Monoclinic RbKSe3 from first principles

The starting structure is that of K2S3 (Cmc2_1), with S replaced by Se and half of the K replaced by Rb in one ordered arrangement.

How was it computed?
Structure relaxed by PBEsol in the program GPAW. Also run on that structure: the hybrid HSEsol (VASP). Relaxed separately: the machine-learned potential PET-OMat-S+D3(BJ).

Computing times, on virtual CPUs of a shared server
Method | k-points | One run
PBEsol (GPAW) | 4×4×3 | 2.4 min on 2 CPUs
r2SCAN (VASP) | 4×4×3 | not given
HSEsol (VASP) | 2×2×2 | not given
PET-OMat-S+D3(BJ) | n/a | under 1 s on 1 CPU
One run is the wall time to compute the 10-atom cell from scratch, at fixed geometry with those k-points, plus any analysis of its bands, orbitals and charges, which differs between methods.

In PBEsol, the valence edge lies off the points of symmetry and was only roughly located, which at times puts the hole mass 10% or more off.

Where are the atoms?
The crystal is monoclinic (Cm). Its primitive cell in POSCAR format:
RbKSe3
1.0
5.3715 -3.7624 0.0198
5.3716 3.7625 0.0198
0.029 0 7.5702
K Se Rb
2 6 2
Direct
0.4119 0.4118 0.6623
0.9065 0.9065 0.3787
0.9141 0.4197 0.5147
0.0841 0.5876 0.0107
0.4198 0.9141 0.5146
0.5876 0.0841 0.0108
0.7878 0.7879 0.8209
0.2127 0.2127 0.3278
0.5816 0.5815 0.1599
0.094 0.0939 0.881

What does the calculation predict?
Property | Method and value
Band gap (eV) | PBEsol gives 0.63, HSEsol gives 1.39
Formation energy (eV/atom) | PBEsol gives −0.793, PET-OMat-S+D3(BJ) gives −0.826
Volume per atom (Å³) | PBEsol gives 30.60, PET-OMat-S+D3(BJ) gives 31.25
Bulk modulus (GPa) | PET-OMat-S+D3(BJ) gives 18
Harmonic-mean electron mass (m_e) | PBEsol gives 0.522
Harmonic-mean hole mass (m_e) | PBEsol gives 1.19

In PBEsol the gap is indirect; the valence edge is mainly Se p; the conduction edge is mainly Se p.

What is known of its stability?
At 0 K, PET-OMat-S+D3(BJ) finds no imaginary vibration in a supercell of 80 atoms.